Relaxed structures: SbI3Br2Cl6

Hydrostatic pressure was applied to SbI3Br2Cl6. The atoms and the lattice relaxed at each pressure.

SbI3Br2Cl6 (P-1), relaxed in r2SCAN+D3(BJ) (our DFT code):
{"group": "P-1", "cell": {"a": 7.194, "b": 7.336, "c": 7.74, "alpha": 88.64, "beta": 83.65, "gamma": 81.22}, "sites": [["Br", "2i", 0.4896, 0.7501, 0.4055], ["Cl", "2i", 0.0964, 0.9783, 0.6992], ["Cl", "2i", 0.1506, 0.2758, 0.0103], ["Cl", "2i", 0.2878, 0.8076, 0.0547], ["I", "1g", 0, 0.5, 0.5], ["I", "2i", 0.3331, 0.2678, 0.3319], ["Sb", "1a", 0, 0, 0]]}

SbI3Br2Cl6 (P-1), relaxed in rVV10 (our DFT code):
{"group": "P-1", "cell": {"a": 7.175, "b": 7.239, "c": 7.677, "alpha": 86.16, "beta": 82.95, "gamma": 81.91}, "sites": [["Br", "2i", 0.4808, 0.7551, 0.408], ["Cl", "2i", 0.0992, 0.9701, 0.6919], ["Cl", "2i", 0.1608, 0.2857, 0.992], ["Cl", "2i", 0.2922, 0.7996, 0.0622], ["I", "1g", 0, 0.5, 0.5], ["I", "2i", 0.3383, 0.2744, 0.3209], ["Sb", "1a", 0, 0, 0]]}

SbI3Br2Cl6 (P-1), relaxed in HSE06+D3(BJ) (our DFT code):
{"group": "P-1", "cell": {"a": 7.132, "b": 7.199, "c": 7.656, "alpha": 88.27, "beta": 83.3, "gamma": 81.04}, "sites": [["Br", "2i", 0.4916, 0.749, 0.4051], ["Cl", "2i", 0.0948, 0.9765, 0.6971], ["Cl", "2i", 0.1528, 0.2772, 0.0064], ["Cl", "2i", 0.2881, 0.8026, 0.0535], ["I", "1g", 0, 0.5, 0.5], ["I", "2i", 0.3353, 0.2697, 0.3307], ["Sb", "1a", 0, 0, 0]]}

SbI3Br2Cl6 (P-1), at 1.5 GPa, relaxed in r2SCAN+D3(BJ) (our DFT code):
{"group": "P-1", "cell": {"a": 6.939, "b": 6.945, "c": 7.56, "alpha": 82.24, "beta": 85.33, "gamma": 82.87}, "sites": [["Br", "2i", 0.2454, 0.5143, 0.5877], ["Cl", "2i", 0.0322, 0.8995, 0.306], ["Cl", "2i", 0.2004, 0.7083, 0.9359], ["Cl", "2i", 0.2918, 0.1652, 0.9859], ["I", "1f", 0.5, 0, 0.5], ["I", "2i", 0.2773, 0.3399, 0.3168], ["Sb", "1a", 0, 0, 0]]}

SbI3Br2Cl6 (P-1), at 1.5 GPa, relaxed in rVV10 (our DFT code):
{"group": "P-1", "cell": {"a": 6.918, "b": 6.956, "c": 7.542, "alpha": 81.69, "beta": 83.31, "gamma": 83.85}, "sites": [["Br", "2i", 0.2407, 0.5209, 0.5842], ["Cl", "2i", 0.0398, 0.8968, 0.311], ["Cl", "2i", 0.2001, 0.7023, 0.9305], ["Cl", "2i", 0.3043, 0.1714, 0.9705], ["I", "1f", 0.5, 0, 0.5], ["I", "2i", 0.284, 0.3425, 0.3065], ["Sb", "1a", 0, 0, 0]]}

SbI3Br2Cl6 (P-1), at 1.5 GPa, relaxed in HSE06+D3(BJ) (our DFT code):
{"group": "P-1", "cell": {"a": 6.854, "b": 6.874, "c": 7.496, "alpha": 82.1, "beta": 84.95, "gamma": 82.86}, "sites": [["Br", "2i", 0.2452, 0.5138, 0.5873], ["Cl", "2i", 0.0328, 0.9013, 0.307], ["Cl", "2i", 0.2002, 0.7061, 0.9367], ["Cl", "2i", 0.2935, 0.1646, 0.9828], ["I", "1f", 0.5, 0, 0.5], ["I", "2i", 0.2794, 0.3407, 0.3165], ["Sb", "1a", 0, 0, 0]]}

SbI3Br2Cl6 (P-1), at 3 GPa, relaxed in r2SCAN+D3(BJ) (our DFT code):
{"group": "P-1", "cell": {"a": 6.741, "b": 6.782, "c": 7.458, "alpha": 81.52, "beta": 83.14, "gamma": 84.33}, "sites": [["Br", "2i", 0.2414, 0.5176, 0.5824], ["Cl", "2i", 0.0379, 0.8987, 0.3081], ["Cl", "2i", 0.1967, 0.7026, 0.9316], ["Cl", "2i", 0.3053, 0.1717, 0.97], ["I", "1f", 0.5, 0, 0.5], ["I", "2i", 0.2849, 0.3429, 0.3073], ["Sb", "1a", 0, 0, 0]]}

SbI3Br2Cl6 (P-1), at 3 GPa, relaxed in rVV10 (our DFT code):
{"group": "P-1", "cell": {"a": 6.738, "b": 6.82, "c": 7.45, "alpha": 80.92, "beta": 81.35, "gamma": 85.35}, "sites": [["Br", "2i", 0.2378, 0.5228, 0.5791], ["Cl", "2i", 0.0457, 0.8957, 0.3125], ["Cl", "2i", 0.1941, 0.697, 0.9278], ["Cl", "2i", 0.3191, 0.1775, 0.9562], ["I", "1f", 0.5, 0, 0.5], ["I", "2i", 0.291, 0.345, 0.2977], ["Sb", "1a", 0, 0, 0]]}

SbI3Br2Cl6 (P-1), at 3 GPa, relaxed in HSE06+D3(BJ) (our DFT code):
{"group": "P-1", "cell": {"a": 6.665, "b": 6.711, "c": 7.399, "alpha": 81.42, "beta": 82.8, "gamma": 84.39}, "sites": [["Br", "2i", 0.2411, 0.5175, 0.582], ["Cl", "2i", 0.0381, 0.9003, 0.3089], ["Cl", "2i", 0.1955, 0.7003, 0.9325], ["Cl", "2i", 0.307, 0.1708, 0.9674], ["I", "1f", 0.5, 0, 0.5], ["I", "2i", 0.287, 0.3434, 0.3076], ["Sb", "1a", 0, 0, 0]]}

SbI3Br2Cl6 (P-1), at 4.5 GPa, relaxed in r2SCAN+D3(BJ) (our DFT code):
{"group": "P-1", "cell": {"a": 6.599, "b": 6.678, "c": 7.375, "alpha": 80.96, "beta": 81.59, "gamma": 85.49}, "sites": [["Br", "2i", 0.2388, 0.5198, 0.5788], ["Cl", "2i", 0.0424, 0.8983, 0.3095], ["Cl", "2i", 0.1921, 0.6987, 0.9295], ["Cl", "2i", 0.3166, 0.1765, 0.9586], ["I", "1f", 0.5, 0, 0.5], ["I", "2i", 0.2906, 0.3451, 0.3007], ["Sb", "1a", 0, 0, 0]]}

SbI3Br2Cl6 (P-1), at 4.5 GPa, relaxed in rVV10 (our DFT code):
{"group": "P-1", "cell": {"a": 6.603, "b": 6.739, "c": 7.37, "alpha": 80.32, "beta": 79.97, "gamma": 86.44}, "sites": [["Br", "2i", 0.2362, 0.5238, 0.5762], ["Cl", "2i", 0.0507, 0.895, 0.3138], ["Cl", "2i", 0.1889, 0.6937, 0.9265], ["Cl", "2i", 0.331, 0.1824, 0.9461], ["I", "1f", 0.5, 0, 0.5], ["I", "2i", 0.2955, 0.347, 0.2916], ["Sb", "1a", 0, 0, 0]]}

SbI3Br2Cl6 (P-1), at 4.5 GPa, relaxed in HSE06+D3(BJ) (our DFT code):
{"group": "P-1", "cell": {"a": 6.525, "b": 6.611, "c": 7.319, "alpha": 80.88, "beta": 81.36, "gamma": 85.53}, "sites": [["Br", "2i", 0.2385, 0.5197, 0.5788], ["Cl", "2i", 0.0424, 0.8997, 0.3103], ["Cl", "2i", 0.1913, 0.6968, 0.9304], ["Cl", "2i", 0.3179, 0.1756, 0.9569], ["I", "1f", 0.5, 0, 0.5], ["I", "2i", 0.2921, 0.3455, 0.3015], ["Sb", "1a", 0, 0, 0]]}

SbI3Br2Cl6 (P-1), at 6 GPa, relaxed in r2SCAN+D3(BJ) (our DFT code):
{"group": "P-1", "cell": {"a": 6.486, "b": 6.61, "c": 7.303, "alpha": 80.5, "beta": 80.46, "gamma": 86.36}, "sites": [["Br", "2i", 0.2373, 0.5211, 0.5766], ["Cl", "2i", 0.0464, 0.898, 0.3107], ["Cl", "2i", 0.1886, 0.6962, 0.9282], ["Cl", "2i", 0.3261, 0.1806, 0.9504], ["I", "1f", 0.5, 0, 0.5], ["I", "2i", 0.2942, 0.3469, 0.2958], ["Sb", "1a", 0, 0, 0]]}

SbI3Br2Cl6 (P-1), at 6 GPa, relaxed in rVV10 (our DFT code):
{"group": "P-1", "cell": {"a": 6.496, "b": 6.694, "c": 7.295, "alpha": 79.86, "beta": 79.01, "gamma": 87.19}, "sites": [["Br", "2i", 0.2353, 0.524, 0.5748], ["Cl", "2i", 0.055, 0.8947, 0.3151], ["Cl", "2i", 0.185, 0.6918, 0.9262], ["Cl", "2i", 0.3405, 0.1859, 0.939], ["I", "1f", 0.5, 0, 0.5], ["I", "2i", 0.2983, 0.3482, 0.2873], ["Sb", "1a", 0, 0, 0]]}

SbI3Br2Cl6 (P-1), at 6 GPa, relaxed in HSE06+D3(BJ) (our DFT code):
{"group": "P-1", "cell": {"a": 6.415, "b": 6.549, "c": 7.244, "alpha": 80.45, "beta": 80.33, "gamma": 86.36}, "sites": [["Br", "2i", 0.2371, 0.5212, 0.577], ["Cl", "2i", 0.0458, 0.8991, 0.3116], ["Cl", "2i", 0.188, 0.6944, 0.9297], ["Cl", "2i", 0.3268, 0.1789, 0.9492], ["I", "1f", 0.5, 0, 0.5], ["I", "2i", 0.2952, 0.3464, 0.2974], ["Sb", "1a", 0, 0, 0]]}

SbI3Br2Cl6 (P-1), at 6 GPa, relaxed in LDA (SIESTA):
{"group": "P-1", "cell": {"a": 6.204, "b": 6.59, "c": 7.043, "alpha": 79.02, "beta": 77.31, "gamma": 88.55}, "sites": [["Br", "2i", 0.2344, 0.521, 0.5785], ["Cl", "2i", 0.0723, 0.8875, 0.3214], ["Cl", "2i", 0.1791, 0.6845, 0.9227], ["Cl", "2i", 0.3655, 0.1948, 0.9269], ["I", "1f", 0.5, 0, 0.5], ["I", "2i", 0.2962, 0.3494, 0.2764], ["Sb", "1a", 0, 0, 0]]}
